Relaxed structures: Mo2Re2S3Te5

In Mo2Re2S3Te5, every Mo atom was replaced by Ti, V or Ta. Each began in the structure of Mo2Re2S3Te5, and the atoms and the lattice relaxed within its symmetry.

Ti2Re2S3Te5 (P3m1), spin-polarized, unstable to distortion according to a learned potential, relaxed in rVV10:
{"group": "P3m1", "cell": {"a": 3.566, "c": 26.257}, "sites": [["Re", "1b", "1/3", "2/3", 0.6139], ["Re", "1c", "2/3", "1/3", 0.3743], ["S", "1b", "1/3", "2/3", 0.321], ["S", "1b", "1/3", "2/3", 0.4271], ["S", "1c", "2/3", "1/3", 0.0736], ["Te", "1b", "1/3", "2/3", 0.8093], ["Te", "1b", "1/3", "2/3", 0.9509], ["Te", "1c", "2/3", "1/3", 0.1981], ["Te", "1c", "2/3", "1/3", 0.546], ["Te", "1c", "2/3", "1/3", 0.6822], ["Ti", "1b", "1/3", "2/3", 0.1231], ["Ti", "1c", "2/3", "1/3", 0.8805]]}

Ti2Re2S3Te5 (P3m1), spin-polarized, unstable to distortion according to a learned potential, relaxed in r2SCAN+rVV10:
{"group": "P3m1", "cell": {"a": 3.515, "c": 26.277}, "sites": [["Re", "1b", "1/3", "2/3", 0.6141], ["Re", "1c", "2/3", "1/3", 0.3746], ["S", "1b", "1/3", "2/3", 0.3222], ["S", "1b", "1/3", "2/3", 0.4266], ["S", "1c", "2/3", "1/3", 0.074], ["Te", "1b", "1/3", "2/3", 0.8099], ["Te", "1b", "1/3", "2/3", 0.9493], ["Te", "1c", "2/3", "1/3", 0.1972], ["Te", "1c", "2/3", "1/3", 0.5475], ["Te", "1c", "2/3", "1/3", 0.681], ["Ti", "1b", "1/3", "2/3", 0.1237], ["Ti", "1c", "2/3", "1/3", 0.8799]]}

V2Re2S3Te5 (P3m1), spin-polarized, unstable to distortion according to a learned potential, relaxed in r2SCAN+rVV10 (doubtful):
{"group": "P3m1", "cell": {"a": 3.453, "c": 26.266}, "sites": [["Re", "1b", "1/3", "2/3", 0.6152], ["Re", "1c", "2/3", "1/3", 0.3721], ["S", "1b", "1/3", "2/3", 0.3192], ["S", "1b", "1/3", "2/3", 0.4247], ["S", "1c", "2/3", "1/3", 0.0735], ["Te", "1b", "1/3", "2/3", 0.8153], ["Te", "1b", "1/3", "2/3", 0.9504], ["Te", "1c", "2/3", "1/3", 0.1934], ["Te", "1c", "2/3", "1/3", 0.5471], ["Te", "1c", "2/3", "1/3", 0.6835], ["V", "1b", "1/3", "2/3", 0.1228], ["V", "1c", "2/3", "1/3", 0.8829]]}

Ta2Re2S3Te5 (P3m1), spin-polarized, unstable to distortion according to a learned potential, relaxed in r2SCAN+rVV10 (doubtful):
{"group": "P3m1", "cell": {"a": 3.5, "c": 26.483}, "sites": [["Re", "1b", "1/3", "2/3", 0.6135], ["Re", "1c", "2/3", "1/3", 0.3749], ["S", "1b", "1/3", "2/3", 0.3229], ["S", "1b", "1/3", "2/3", 0.4266], ["S", "1c", "2/3", "1/3", 0.0726], ["Ta", "1b", "1/3", "2/3", 0.1263], ["Ta", "1c", "2/3", "1/3", 0.879], ["Te", "1b", "1/3", "2/3", 0.8076], ["Te", "1b", "1/3", "2/3", 0.9502], ["Te", "1c", "2/3", "1/3", 0.1994], ["Te", "1c", "2/3", "1/3", 0.547], ["Te", "1c", "2/3", "1/3", 0.6801]]}

V2Re2S3Te5 (P3m1), held on the lattice of Mo2Re2S3Te5, spin-polarized, relaxed in rVV10:
{"group": "P3m1", "cell": {"a": 3.467, "c": 26.765}, "sites": [["Re", "1b", "1/3", "2/3", 0.6154], ["Re", "1c", "2/3", "1/3", 0.3713], ["S", "1b", "1/3", "2/3", 0.3181], ["S", "1b", "1/3", "2/3", 0.4244], ["S", "1c", "2/3", "1/3", 0.0737], ["Te", "1b", "1/3", "2/3", 0.8158], ["Te", "1b", "1/3", "2/3", 0.9513], ["Te", "1c", "2/3", "1/3", 0.1932], ["Te", "1c", "2/3", "1/3", 0.5454], ["Te", "1c", "2/3", "1/3", 0.6852], ["V", "1b", "1/3", "2/3", 0.1225], ["V", "1c", "2/3", "1/3", 0.8836]]}

V2Re2S3Te5 (P3m1), held on the lattice of Mo2Re2S3Te5, spin-polarized, relaxed in r2SCAN+rVV10 (doubtful):
{"group": "P3m1", "cell": {"a": 3.426, "c": 26.653}, "sites": [["Re", "1b", "1/3", "2/3", 0.6155], ["Re", "1c", "2/3", "1/3", 0.3718], ["S", "1b", "1/3", "2/3", 0.3193], ["S", "1b", "1/3", "2/3", 0.424], ["S", "1c", "2/3", "1/3", 0.0737], ["Te", "1b", "1/3", "2/3", 0.8162], ["Te", "1b", "1/3", "2/3", 0.9501], ["Te", "1c", "2/3", "1/3", 0.1926], ["Te", "1c", "2/3", "1/3", 0.5475], ["Te", "1c", "2/3", "1/3", 0.6835], ["V", "1b", "1/3", "2/3", 0.1227], ["V", "1c", "2/3", "1/3", 0.8832]]}
